Monoclinic Sr2Ag4Ga2SnSi from first principles

This crystal was modelled from SrAg2GaSn (Imm2) by replacing 50% of the Sn by Si in an ordered pattern.

Method
The DFT code relaxed the cell in r2SCAN, with the DFT code's soft PAW datasets, plane waves to 500 eV, Gaussian smearing of 0.1 eV. A copy was also relaxed with PBEsol and the machine-learned potential MACE-MPA-0.

Computing times, on virtual CPUs of a shared AMD EPYC server
Method | k-points | One run
r2SCAN | 6×6×6 | 3 min on 1 CPU
PBEsol | 6×6×6 | 1.8 min on 1 CPU
r2SCAN+D3(BJ)-ATM | 6×6×6 | 2.6 min on 1 CPU
HSE06 | 6×6×6 | 3.3 min on 8 CPUs
MACE-MPA-0 | n/a | under 1 s on 1 CPU
One run is the wall time to compute the 10-atom cell from scratch, at fixed geometry with those k-points, plus any analysis of its bands, orbitals and charges, which differs between methods.

The density of states is a broadened average over interpolated bands, and can be 20% or more from the value at the Fermi level itself.

Properties
Formation energy (eV/atom): r2SCAN gives −0.300, PBEsol gives −0.311, MACE-MPA-0 gives −0.300
Volume per atom (Å³): r2SCAN gives 22.41, PBEsol gives 21.70, MACE-MPA-0 gives 23.03
Bulk modulus (GPa): MACE-MPA-0 gives 49
Density of states within 0.4 eV of E_F (states/eV per atom): r2SCAN gives 0.37, PBEsol gives 0.41

It has no band gap in r2SCAN. It has none in HSE06 either.

Stability
At 0 K, r2SCAN finds a vibration that is very soft or unstable.

Structure
The crystal is monoclinic (C2). Its primitive cell in JSON:
{"lattice_angstrom": [[4.3484, 4.574, 0.0], [4.3472, -4.5728, 0.0], [-2.1742, -2.287, -5.6347]], "species": ["Ga", "Ga", "Sr", "Sr", "Ag", "Ag", "Ag", "Ag", "Si", "Sn"], "fractional": [[0.3662, 0.9833, 0.7683], [0.9021, 0.5167, 0.7683], [0.9984, 0.0063, 0.0022], [0.5039, 0.4937, 0.0022], [0.101, 0.5203, 0.2268], [0.6258, 0.9797, 0.2268], [0.5219, 0.75, 0.5437], [0.0173, 0.25, 0.5347], [0.9975, 0.75, 0.495], [0.4961, 0.25, 0.4923]]}